Orthorhombic V2MnB2 from first principles

The starting structure is that of Mo2OsB2 (Pnnm), with Mo replaced by V, and Os replaced by Mn.

Method
VASP relaxed the atoms and the lattice in PBE, with PBE PAW potentials (B, V_pv, Mn_pv), a 520 eV cutoff, Gaussian smearing of 0.1 eV and 4×3×9 k-points along the computed cell's own vectors. The spins are collinear and spin–orbit coupling is left out, so no moment has an orbital part. An atom's moment is the part within a sphere round it, so the atoms' moments needn't add up to the cell's.

Computing times, on virtual CPUs of a shared server
Method | k-points | Work | Runs | Total CPU time
PBE (VASP) | 4×3×9 | 1 cell of 20 atoms, relaxed | 6 | 3.4 h
A total includes any relaxation, mostly from another method's geometry, and further runs for band edges, spin states, other properties or references, whose cells and meshes can differ.

The PBE formation energy is against the pure elements, each relaxed by the same method, and has no fitted corrections. In a test on known compounds, such values lay typically 0.05 eV per atom from measured enthalpies, and over 0.18 in one case of ten. It doesn't show whether the crystal is stable against other compounds.

Results
Net spin moment of the 20-atom cell: PBE gives 0.00 μB
Formation energy: PBE gives −0.678 eV/atom
Volume: PBE gives 9.42 Å³ per atom

In PBE the state given has no atom with a moment of 0.1 μB or more, and no gap or one of under 0.1 eV. Its spins started with sizes of 2.5 μB on V and 4 μB on Mn. The crystal was first relaxed from a start with parallel spins, and two other patterns of signs were then tried at that geometry. Both ended with much the same moments as the first. An order that wasn't tried may lie lower. The relaxation kept the symmetry of the atoms and their starting spins. Any distortions of under 0.02 Å were then averaged out.

Structure
The crystal is orthorhombic, Pnnm (No. 58), with a = 6.956 Å, b = 9.133 Å, c = 2.964 Å. These and the sites are of the conventional cell, and the computed one has 20 atoms.

Element | Site | Position | Spin moment in PBE (μB)
B | 4g | 0.6192, 0.0382, 0 | 0.00
B | 4g | 0.6264, 0.2353, 0 | 0.00
V | 4g | 0.3311, 0.3747, 0 | 0.00
V | 4g | 0.0825, 0.6399, 0 | 0.00
Mn | 4g | 0.1287, 0.1050, 0 | 0.00